Relaxed structures: CdZn6O7

In CdZn6O7, every O atom was replaced by S, Se or Te. Each began in the structure of CdZn6O7, and the atoms and the lattice relaxed within its symmetry.

CdZn6O7 (R3m), relaxed in r2SCAN:
{"group": "R3m", "cell": {"a": 3.253, "c": 56.604}, "sites": [["Cd", "3a", 0, 0, 0.2869], ["O", "3a", 0, 0, 0.0386], ["O", "3a", 0, 0, 0.1769], ["O", "3a", 0, 0, 0.3258], ["O", "3a", 0, 0, 0.4641], ["O", "3a", 0, 0, 0.602], ["O", "3a", 0, 0, 0.7513], ["O", "3a", 0, 0, 0.8897], ["Zn", "3a", 0, 0, 0.0038], ["Zn", "3a", 0, 0, 0.1422], ["Zn", "3a", 0, 0, 0.4294], ["Zn", "3a", 0, 0, 0.5677], ["Zn", "3a", 0, 0, 0.7166], ["Zn", "3a", 0, 0, 0.855]]}
